Relaxed structures: InGa3Te2Se2

Biaxial strain was applied to InGa3Te2Se2 in the (0001) plane. Positive strain is tensile. Indices refer to the conventional cell of the ordered crystal (P3m1). The atoms and the rest of the lattice relaxed, so that the only stress is the imposed one.

InGa3Te2Se2 (P3m1), relaxed in PBE+D3(BJ) (VASP):
{"group": "P3m1", "cell": {"a": 3.998, "c": 16.38}, "sites": [["Ga", "1a", 0, 0, 0.0734], ["Ga", "1c", "2/3", "1/3", 0.4354], ["Ga", "1c", "2/3", "1/3", 0.5847], ["In", "1a", 0, 0, 0.9136], ["Se", "1b", "1/3", "2/3", 0.65], ["Se", "1c", "2/3", "1/3", 0.834], ["Te", "1b", "1/3", "2/3", 0.3549], ["Te", "1c", "2/3", "1/3", 0.1541]]}

InGa3Te2Se2 (P3m1), relaxed in PBEsol+D3(BJ) (GPAW):
{"group": "P3m1", "cell": {"a": 3.931, "c": 15.897}, "sites": [["Ga", "1a", 0, 0, 0.0741], ["Ga", "1c", "2/3", "1/3", 0.4343], ["Ga", "1c", "2/3", "1/3", 0.5866], ["In", "1a", 0, 0, 0.9121], ["Se", "1b", "1/3", "2/3", 0.6544], ["Se", "1c", "2/3", "1/3", 0.8303], ["Te", "1b", "1/3", "2/3", 0.351], ["Te", "1c", "2/3", "1/3", 0.1572]]}

InGa3Te2Se2 (P3m1), -1% biaxial strain in the (0001) plane, relaxed in PBE+D3(BJ) (VASP):
{"group": "P3m1", "cell": {"a": 3.958, "c": 16.492}, "sites": [["Ga", "1a", 0, 0, 0.0729], ["Ga", "1c", "2/3", "1/3", 0.4359], ["Ga", "1c", "2/3", "1/3", 0.584], ["In", "1a", 0, 0, 0.9143], ["Se", "1b", "1/3", "2/3", 0.6501], ["Se", "1c", "2/3", "1/3", 0.8339], ["Te", "1b", "1/3", "2/3", 0.3547], ["Te", "1c", "2/3", "1/3", 0.1542]]}

InGa3Te2Se2 (P3m1), +1% biaxial strain in the (0001) plane, relaxed in PBE+D3(BJ) (VASP):
{"group": "P3m1", "cell": {"a": 4.037, "c": 16.252}, "sites": [["Ga", "1a", 0, 0, 0.0737], ["Ga", "1c", "2/3", "1/3", 0.4351], ["Ga", "1c", "2/3", "1/3", 0.5858], ["In", "1a", 0, 0, 0.9125], ["Se", "1b", "1/3", "2/3", 0.6501], ["Se", "1c", "2/3", "1/3", 0.8338], ["Te", "1b", "1/3", "2/3", 0.3551], ["Te", "1c", "2/3", "1/3", 0.1539]]}

InGa3Te2Se2 (P3m1), +2% biaxial strain in the (0001) plane, relaxed in PBE+D3(BJ) (VASP):
{"group": "P3m1", "cell": {"a": 4.077, "c": 16.119}, "sites": [["Ga", "1a", 0, 0, 0.0743], ["Ga", "1c", "2/3", "1/3", 0.4346], ["Ga", "1c", "2/3", "1/3", 0.5867], ["In", "1a", 0, 0, 0.9115], ["Se", "1b", "1/3", "2/3", 0.6502], ["Se", "1c", "2/3", "1/3", 0.8337], ["Te", "1b", "1/3", "2/3", 0.3551], ["Te", "1c", "2/3", "1/3", 0.1539]]}

InGa3Te2Se2 (P3m1), +2% biaxial strain in the (0001) plane, relaxed in PBEsol+D3(BJ) (GPAW):
{"group": "P3m1", "cell": {"a": 4.01, "c": 15.634}, "sites": [["Ga", "1a", 0, 0, 0.0751], ["Ga", "1c", "2/3", "1/3", 0.4335], ["Ga", "1c", "2/3", "1/3", 0.5886], ["In", "1a", 0, 0, 0.9101], ["Se", "1b", "1/3", "2/3", 0.6544], ["Se", "1c", "2/3", "1/3", 0.83], ["Te", "1b", "1/3", "2/3", 0.3513], ["Te", "1c", "2/3", "1/3", 0.1571]]}

InGa3Te2Se2 (P3m1), +2% biaxial strain in the (0001) plane, other dimensions held, relaxed in PBE+D3(BJ) (VASP):
{"group": "P3m1", "cell": {"a": 4.077, "c": 16.377}, "sites": [["Ga", "1a", 0, 0, 0.0736], ["Ga", "1c", "2/3", "1/3", 0.435], ["Ga", "1c", "2/3", "1/3", 0.5852], ["In", "1a", 0, 0, 0.9131], ["Se", "1b", "1/3", "2/3", 0.6481], ["Se", "1c", "2/3", "1/3", 0.836], ["Te", "1b", "1/3", "2/3", 0.3566], ["Te", "1c", "2/3", "1/3", 0.1524]]}
